Crystal record: Bi4O4TeS (P4/mmm)

This crystal was modelled from Bi2O2Se (I4/mmm) by replacing Se by Te, then making a 1 + 1 superlattice of Te and S (001) planes.

VASP relaxed the cell in PBE, with PBE PAW potentials (O, S, Te, Bi_d), a 520 eV cutoff, Gaussian smearing of 0.1 eV. A copy was also relaxed with the machine-learned potential MACE-MPA-0.

Computing times, on virtual CPUs of a shared server
Method | k-points | One run
PBE (VASP) | 8×8×3 | 3 min on 2 CPUs
SCAN (VASP) | 8×8×3 | 11 min on 2 CPUs
MACE-MPA-0 | n/a | under 1 s on 1 CPU
One run is the wall time to compute the 10-atom cell from scratch, at fixed geometry with those k-points, plus any analysis of its bands, orbitals and charges, which differs between methods.

A machine-learned potential finds that this structure, once disturbed, distorts and gains at least 5 meV per atom. The density of states is a broadened average over interpolated bands, and can be 20% or more from the value at the Fermi level itself. The formation energy's elemental references include the S8 molecule.

{"space_group": "P4/mmm (No. 123)", "abc_angstrom": [3.945, 3.945, 12.57], "angles": [90, 90, 90], "sites": [["O", "4i", 0, 0.5, 0.2389], ["S", "1a", 0, 0, 0], ["Te", "1d", 0.5, 0.5, 0.5], ["Bi", "2g", 0, 0, 0.3397], ["Bi", "2h", 0.5, 0.5, 0.1379]]}

At 0 K, MACE-MPA-0 finds it unstable, with imaginary vibration at the zone centre (down to 67i cm⁻¹).

Method | Formation energy (eV/atom) | Volume per atom (Å³) | Density of states within 0.4 eV of E_F (states/eV per atom)
PBE | −0.920 | 19.56 | 0.05
MACE-MPA-0 | −1.060 | 19.30 | n/a

It has no band gap in PBE, and the states at the Fermi level are mainly Te p.